Relaxed structures: Ca2SnS4

Films of Ca2SnS4 with (100) faces were cut to different thicknesses. Each has the bulk's composition, and bare surfaces. Indices refer to the conventional cell of the ordered crystal (Pbam). The in-plane lattice was held at the bulk's, and all atoms relaxed.

The (100) surface of Ca2SnS4 (Pbam), 7.0 Å film, relaxed in HSE06:
14
Lattice="11.4507 0 0 0 3.9397 0 0 0 19.8346" pbc="T T F"
S 4.951 0 6.628
S 8.059 1.97 7.117
Ca 2.459 0 7.79
Sn 5.811 1.97 8.062
Ca 9.002 0 8.693
S 3.5 1.97 9.16
S 0.571 0 9.869
S 6.297 0 9.965
S 9.225 1.97 10.674
Ca 3.277 0 11.142
Sn 0.085 1.97 11.773
Ca 8.185 0 12.045
S 2.333 1.97 12.717
S 10.676 0 13.207

The (100) surface of Ca2SnS4 (Pbam), 7.0 Å film, relaxed in PBEsol:
14
Lattice="11.2423 0 0 0 3.9286 0 0 0 19.8346" pbc="T T F"
S 4.866 0 6.617
S 7.979 1.964 7.155
Ca 2.378 0 7.75
Sn 5.71 1.964 8.071
Ca 8.883 0 8.739
S 3.368 1.964 9.132
S 0.543 0 9.855
S 6.164 0 9.98
S 8.989 1.964 10.702
Ca 3.262 0 11.095
Sn 0.089 1.964 11.764
Ca 7.999 0 12.084
S 2.358 1.964 12.68
S 10.487 0 13.217

The (100) surface of Ca2SnS4 (Pbam), 7.0 Å film, relaxed in r2SCAN:
14
Lattice="11.4465 0 0 0 3.9494 0 0 0 19.8346" pbc="T T F"
S 4.959 0 6.612
S 8.076 1.975 7.14
Ca 2.446 0 7.755
Sn 5.81 1.975 8.061
Ca 9.02 0 8.719
S 3.47 1.975 9.133
S 0.56 0 9.85
S 6.283 0 9.984
S 9.194 1.975 10.702
Ca 3.296 0 11.116
Sn 0.086 1.975 11.773
Ca 8.169 0 12.08
S 2.353 1.975 12.695
S 10.682 0 13.223

The (100) surface of Ca2SnS4 (Pbam), 7.0 Å film, relaxed in r2SCAN+D3(BJ):
14
Lattice="11.3668 0 0 0 3.9257 0 0 0 19.8346" pbc="T T F"
S 4.925 0 6.604
S 8.042 1.963 7.153
Ca 2.405 0 7.737
Sn 5.772 1.963 8.059
Ca 8.983 0 8.74
S 3.431 1.963 9.116
S 0.543 0 9.844
S 6.226 0 9.99
S 9.114 1.963 10.719
Ca 3.3 0 11.095
Sn 0.088 1.963 11.775
Ca 8.088 0 12.097
S 2.358 1.963 12.682
S 10.609 0 13.231

The (100) surface of Ca2SnS4 (Pbam), 10.6 Å film, relaxed in HSE06:
21
Lattice="11.4507 0 0 0 3.9397 0 0 0 23.3531" pbc="T T F"
S 4.896 0 6.519
S 8.142 1.97 7.133
Ca 2.446 0 7.838
Sn 5.842 1.97 7.903
Ca 9 0 8.833
S 3.532 1.97 9.146
S 6.313 0 9.749
S 0.451 0 9.9
S 9.125 1.97 10.883
Ca 3.788 0 11.137
Sn 0 1.97 11.677
Ca 7.662 0 12.216
S 2.326 1.97 12.471
S 11 0 13.453
S 5.138 0 13.605
S 7.919 1.97 14.207
Ca 2.45 0 14.521
Ca 9.005 0 15.515
Sn 5.609 1.97 15.451
S 3.309 1.97 16.221
S 6.555 0 16.834

The (100) surface of Ca2SnS4 (Pbam), 10.6 Å film, relaxed in PBEsol:
21
Lattice="11.2423 0 0 0 3.9286 0 0 0 23.3531" pbc="T T F"
S 4.82 0 6.523
S 8.062 1.964 7.149
Ca 2.393 0 7.822
Sn 5.755 1.964 7.929
Ca 8.879 0 8.844
S 3.429 1.964 9.156
S 6.212 0 9.772
S 0.483 0 9.91
S 8.916 1.964 10.861
Ca 3.695 0 11.12
Sn 0 1.964 11.677
Ca 7.548 0 12.233
S 2.327 1.964 12.492
S 10.759 0 13.443
S 5.03 0 13.582
S 7.814 1.964 14.198
Ca 2.363 0 14.509
Sn 5.487 1.964 15.424
Ca 8.849 0 15.531
S 3.181 1.964 16.204
S 6.422 0 16.83

The (100) surface of Ca2SnS4 (Pbam), 10.6 Å film, relaxed in r2SCAN:
21
Lattice="11.4465 0 0 0 3.9494 0 0 0 23.3531" pbc="T T F"
S 4.904 0 6.502
S 8.157 1.975 7.134
Ca 2.442 0 7.814
Sn 5.847 1.975 7.901
Ca 9.011 0 8.835
S 3.515 1.975 9.135
S 6.317 0 9.758
S 0.462 0 9.89
S 9.111 1.975 10.881
Ca 3.78 0 11.124
Sn 0 1.975 11.677
Ca 7.667 0 12.229
S 2.336 1.975 12.472
S 10.984 0 13.463
S 5.129 0 13.595
S 7.931 1.975 14.218
Ca 2.436 0 14.518
Ca 9.004 0 15.539
Sn 5.6 1.975 15.452
S 3.29 1.975 16.219
S 6.542 0 16.851

The (100) surface of Ca2SnS4 (Pbam), 10.6 Å film, relaxed in r2SCAN+D3(BJ):
21
Lattice="11.3668 0 0 0 3.9257 0 0 0 23.3531" pbc="T T F"
S 4.879 0 6.506
S 8.126 1.963 7.142
Ca 2.417 0 7.808
Sn 5.818 1.963 7.912
Ca 8.967 0 8.848
S 3.487 1.963 9.137
S 6.28 0 9.767
S 0.463 0 9.891
S 9.039 1.963 10.887
Ca 3.755 0 11.117
Sn 0 1.963 11.677
Ca 7.612 0 12.236
S 2.328 1.963 12.466
S 10.903 0 13.462
S 5.087 0 13.587
S 7.88 1.963 14.216
Ca 2.399 0 14.505
Sn 5.549 1.963 15.442
Ca 8.95 0 15.545
S 3.241 1.963 16.211
S 6.488 0 16.847

The (100) surface of Ca2SnS4 (Pbam), 14.1 Å film, relaxed in HSE06:
28
Lattice="11.4507 0 0 0 3.9397 0 0 0 26.8717" pbc="T T F"
S 4.912 0 6.563
S 8.107 1.97 7.122
Ca 2.483 0 7.834
Sn 5.838 1.97 7.967
Ca 8.955 0 8.811
S 3.52 1.97 9.2
S 0.41 0 9.761
S 6.319 0 9.818
S 9.076 1.97 10.84
Ca 3.836 0 11.183
Sn 11.431 1.97 11.509
Ca 7.811 0 12.368
S 2.277 1.97 12.457
S 10.905 0 13.198
S 5.18 0 13.673
S 8.002 1.97 14.415
Ca 2.086 0 14.504
Sn 5.706 1.97 15.363
Ca 9.561 0 15.689
S 3.35 1.97 16.032
S 0.594 0 17.053
S 6.136 0 17.111
S 9.246 1.97 17.671
Ca 3.229 0 18.061
Sn 0.112 1.97 18.905
Ca 8.208 0 19.037
S 2.381 1.97 19.749
S 10.638 0 20.309

The (100) surface of Ca2SnS4 (Pbam), 14.1 Å film, relaxed in PBEsol:
28
Lattice="11.2423 0 0 0 3.9286 0 0 0 26.8717" pbc="T T F"
S 4.835 0 6.565
S 8.027 1.964 7.146
Ca 2.423 0 7.823
Sn 5.748 1.964 7.991
Ca 8.831 0 8.835
S 3.411 1.964 9.207
S 0.442 0 9.797
S 6.209 0 9.84
S 8.859 1.964 10.835
Ca 3.721 0 11.165
Sn 11.214 1.964 11.539
Ca 7.659 0 12.371
S 2.272 1.964 12.492
S 10.667 0 13.226
S 5.046 0 13.645
S 7.893 1.964 14.38
Ca 2.038 0 14.501
Sn 5.593 1.964 15.333
Ca 9.343 0 15.707
S 3.238 1.964 16.037
S 0.588 0 17.032
S 6.063 0 17.074
S 9.032 1.964 17.665
Ca 3.21 0 18.037
Sn 0.127 1.964 18.88
Ca 8.044 0 19.049
S 2.405 1.964 19.726
S 10.456 0 20.307

The (100) surface of Ca2SnS4 (Pbam), 14.1 Å film, relaxed in r2SCAN:
28
Lattice="11.4465 0 0 0 3.9494 0 0 0 26.8717" pbc="T T F"
S 4.918 0 6.542
S 8.121 1.975 7.121
Ca 2.476 0 7.808
Sn 5.841 1.975 7.96
Ca 8.964 0 8.812
S 3.503 1.975 9.184
S 0.421 0 9.756
S 6.32 0 9.823
S 9.06 1.975 10.837
Ca 3.82 0 11.167
Sn 11.423 1.975 11.515
Ca 7.805 0 12.369
S 2.285 1.975 12.461
S 10.891 0 13.214
S 5.168 0 13.658
S 8.008 1.975 14.411
Ca 2.082 0 14.503
Sn 5.7 1.975 15.357
Ca 9.544 0 15.705
S 3.337 1.975 16.035
S 0.597 0 17.049
S 6.145 0 17.116
S 9.226 1.975 17.688
Ca 3.24 0 18.06
Sn 0.117 1.975 18.911
Ca 8.2 0 19.064
S 2.397 1.975 19.751
S 10.642 0 20.33

The (100) surface of Ca2SnS4 (Pbam), 14.1 Å film, relaxed in r2SCAN+D3(BJ):
28
Lattice="11.3668 0 0 0 3.9257 0 0 0 26.8717" pbc="T T F"
S 4.887 0 6.553
S 8.086 1.963 7.135
Ca 2.446 0 7.811
Sn 5.808 1.963 7.977
Ca 8.919 0 8.83
S 3.469 1.963 9.193
S 0.423 0 9.773
S 6.278 0 9.836
S 8.986 1.963 10.849
Ca 3.785 0 11.166
Sn 11.341 1.963 11.53
Ca 7.741 0 12.374
S 2.274 1.963 12.469
S 10.805 0 13.226
S 5.122 0 13.646
S 7.958 1.963 14.403
Ca 2.058 0 14.498
Sn 5.657 1.963 15.342
Ca 9.469 0 15.706
S 3.303 1.963 16.023
S 0.595 0 17.036
S 6.107 0 17.098
S 9.153 1.963 17.679
Ca 3.236 0 18.042
Sn 0.125 1.963 18.895
Ca 8.129 0 19.061
S 2.403 1.963 19.737
S 10.571 0 20.319

The (100) surface of Ca2SnS4 (Pbam), 17.6 Å film, relaxed in HSE06:
35
Lattice="11.4507 0 0 0 3.9397 0 0 0 30.3903" pbc="T T F"
S 4.921 0 6.538
S 8.131 1.97 7.096
Ca 2.478 0 7.798
Sn 5.857 1.97 7.94
Ca 8.973 0 8.785
S 3.515 1.97 9.156
S 0.458 0 9.807
S 6.323 0 9.779
S 9.1 1.97 10.809
Ca 3.781 0 11.121
Sn 11.435 1.97 11.554
Ca 7.864 0 12.335
S 2.289 1.97 12.485
S 10.892 0 13.248
S 5.18 0 13.551
S 8.054 1.97 14.362
Ca 2.062 0 14.515
Sn 5.725 1.97 15.195
Ca 9.388 0 15.875
S 3.397 1.97 16.029
S 6.27 0 16.839
S 0.559 0 17.143
S 9.162 1.97 17.905
Ca 3.587 0 18.055
Sn 0.016 1.97 18.836
Ca 7.669 0 19.269
S 2.351 1.97 19.581
S 5.128 0 20.611
S 10.993 0 20.583
S 7.936 1.97 21.234
Ca 2.477 0 21.605
Sn 5.594 1.97 22.45
Ca 8.973 0 22.592
S 3.32 1.97 23.294
S 6.53 0 23.853

The (100) surface of Ca2SnS4 (Pbam), 17.6 Å film, relaxed in PBEsol:
35
Lattice="11.2423 0 0 0 3.9286 0 0 0 30.3903" pbc="T T F"
S 4.849 0 6.554
S 8.056 1.964 7.136
Ca 2.424 0 7.801
Sn 5.772 1.964 7.978
Ca 8.858 0 8.826
S 3.415 1.964 9.175
S 6.219 0 9.818
S 0.494 0 9.85
S 8.89 1.964 10.819
Ca 3.678 0 11.12
Sn 11.225 1.964 11.592
Ca 7.705 0 12.351
S 2.293 1.964 12.525
S 10.667 0 13.282
S 5.047 0 13.55
S 7.948 1.964 14.338
Ca 2.036 0 14.521
Sn 5.621 1.964 15.195
Ca 9.206 0 15.869
S 3.294 1.964 16.052
S 6.196 0 16.84
S 0.575 0 17.108
S 8.95 1.964 17.865
Ca 3.538 0 18.04
Sn 0.017 1.964 18.798
Ca 7.565 0 19.27
S 2.352 1.964 19.571
S 10.748 0 20.54
S 5.023 0 20.572
S 7.827 1.964 21.215
Ca 2.385 0 21.564
Sn 5.47 1.964 22.412
Ca 8.818 0 22.59
S 3.186 1.964 23.254
S 6.394 0 23.836

The (100) surface of Ca2SnS4 (Pbam), 17.6 Å film, relaxed in r2SCAN:
35
Lattice="11.4465 0 0 0 3.9494 0 0 0 30.3903" pbc="T T F"
S 4.928 0 6.517
S 8.146 1.975 7.094
Ca 2.475 0 7.775
Sn 5.862 1.975 7.933
Ca 8.984 0 8.786
S 3.502 1.975 9.142
S 0.469 0 9.799
S 6.326 0 9.785
S 9.086 1.975 10.806
Ca 3.77 0 11.108
Sn 11.428 1.975 11.558
Ca 7.854 0 12.334
S 2.298 1.975 12.487
S 10.881 0 13.261
S 5.169 0 13.54
S 8.06 1.975 14.356
Ca 2.064 0 14.515
Sn 5.723 1.975 15.195
Ca 9.382 0 15.875
S 3.387 1.975 16.035
S 6.278 0 16.85
S 0.565 0 17.129
S 9.148 1.975 17.903
Ca 3.592 0 18.056
Sn 0.018 1.975 18.833
Ca 7.677 0 19.282
S 2.36 1.975 19.584
S 5.121 0 20.605
S 10.978 0 20.592
S 7.945 1.975 21.249
Ca 2.463 0 21.605
Sn 5.585 1.975 22.457
Ca 8.972 0 22.616
S 3.3 1.975 23.296
S 6.519 0 23.874

The (100) surface of Ca2SnS4 (Pbam), 17.6 Å film, relaxed in r2SCAN+D3(BJ):
35
Lattice="11.3668 0 0 0 3.9257 0 0 0 30.3903" pbc="T T F"
S 4.894 0 6.539
S 8.107 1.963 7.12
Ca 2.44 0 7.789
Sn 5.824 1.963 7.961
Ca 8.939 0 8.816
S 3.466 1.963 9.161
S 0.467 0 9.826
S 6.282 0 9.81
S 9.011 1.963 10.828
Ca 3.735 0 11.12
Sn 11.345 1.963 11.583
Ca 7.783 0 12.347
S 2.287 1.963 12.505
S 10.798 0 13.282
S 5.122 0 13.543
S 8.01 1.963 14.354
Ca 2.047 0 14.522
Sn 5.683 1.963 15.195
Ca 9.32 0 15.868
S 3.357 1.963 16.036
S 6.245 0 16.847
S 0.569 0 17.108
S 9.079 1.963 17.886
Ca 3.583 0 18.043
Sn 0.022 1.963 18.807
Ca 7.631 0 19.27
S 2.355 1.963 19.562
S 5.085 0 20.58
S 10.9 0 20.565
S 7.901 1.963 21.229
Ca 2.428 0 21.575
Sn 5.543 1.963 22.429
Ca 8.927 0 22.602
S 3.259 1.963 23.27
S 6.473 0 23.852
